Relaxed structures: TiO2

In TiO2, one O atom in 18 was replaced by N, F or P. All runs used one cell of 27 atoms, in which the atoms and the lattice relaxed.

TiO2 (P3121), relaxed in r2SCAN:
{"group": "P3_121", "cell": {"a": 5.71, "c": 6.273}, "sites": [["O", "6c", 0.2085, 0.4248, 0.3363], ["Ti", "3b", 0, 0.502, "1/6"]]}

F substituting for O in TiO2 (P3121), 1 in 18, spin-polarized, relaxed in r2SCAN:
27
Lattice="5.8296 0.0043 6.3581 -2.8033 4.9349 6.2599 -2.8086 -4.9356 6.258" pbc="T T T"
Ti -1.439 2.423 4.103
F 0.074 1.984 5.236
O 0.073 -2.033 5.254
Ti -1.347 -2.398 6.314
Ti 1.569 2.44 6.387
O 3.888 -1.062 7.229
O -1.82 -0.902 7.216
O -0.88 -3.692 7.492
O 1.857 1.094 7.521
Ti -2.856 0.082 8.326
Ti 2.966 -0.045 8.422
O 4.081 1.069 9.348
O -1.817 1.215 9.279
O 1.334 -3.941 9.442
O -3.728 -1.043 9.46
O -0.877 4.01 9.502
O 2.044 -1.089 9.59
Ti -1.33 2.525 10.431
Ti 1.678 -2.559 10.568
O 0.082 2.008 11.438
O 2.979 2.674 11.548
O 3.09 -2.926 11.646
O 0.19 -2.266 11.578
Ti 1.474 2.393 12.536
O -1.775 -1.013 13.517
O 1.797 1.024 13.685
Ti -2.647 0.084 14.677

P substituting for O in TiO2 (P3121), 1 in 18, spin-polarized, relaxed in r2SCAN:
27
Lattice="5.7088 -0.097 6.1588 -2.6829 4.7383 5.928 -2.7335 -5.0194 6.1232" pbc="T T T"
Ti -1.468 2.351 3.907
P 0.799 1.562 4.165
O 0.481 -1.998 5.316
O -2.419 2.84 5.367
Ti -1.141 -2.427 6.007
O -1.868 -0.994 6.84
O 3.557 -0.973 7.042
O -0.926 -3.764 7.193
O 1.442 1.063 7.392
Ti -2.906 -0.142 8.047
Ti 2.471 -0.174 8.243
O -0.904 3.387 8.703
O 1.556 -1.427 9.173
O -1.816 0.638 9.267
O 1.161 -4.303 9.408
O 3.486 0.772 9.395
Ti -1.06 2.126 9.981
Ti 1.728 -2.839 10.304
O 3.455 -3.017 10.81
O 0.556 1.834 10.778
O 0.764 -2.542 11.824
Ti 1.631 2.34 12.149
Ti -0.966 -2.627 12.338
O -1.636 -1.05 12.884
O 1.809 1.005 13.351
Ti -2.697 -0.244 14.124
O 1.684 -1.432 15.005

P substituting for O in TiO2 (P3121), 1 in 18, spin-polarized, relaxed in PBE:
27
Lattice="5.9038 -0.0701 6.3611 -2.7894 4.859 6.1591 -2.8348 -5.0768 6.3088" pbc="T T T"
Ti -1.576 2.546 3.956
P 0.635 1.718 4.437
O 0.295 -2.202 5.418
Ti -1.268 -2.593 6.267
O -1.862 -1.132 7.175
O -0.959 -3.944 7.443
O 3.787 -1.084 7.353
O 1.612 0.947 7.479
Ti -2.864 -0.082 8.267
Ti 2.706 -0.139 8.466
O -4.042 -1.122 9.199
O -0.915 3.633 9.268
O -1.768 0.809 9.419
O 3.686 1.032 9.44
O 1.841 -1.286 9.583
O 1.116 -4.137 9.659
Ti -1.18 2.236 10.391
Ti 1.736 -2.752 10.667
O 0.378 1.912 11.304
O 3.373 -3.107 11.381
O 3.195 2.877 11.683
O 0.605 -2.426 12.068
Ti 1.649 2.393 12.522
Ti -1.065 -2.653 12.746
O -1.712 -1.156 13.548
O 2.071 1.015 13.63
Ti -2.77 -0.193 14.677
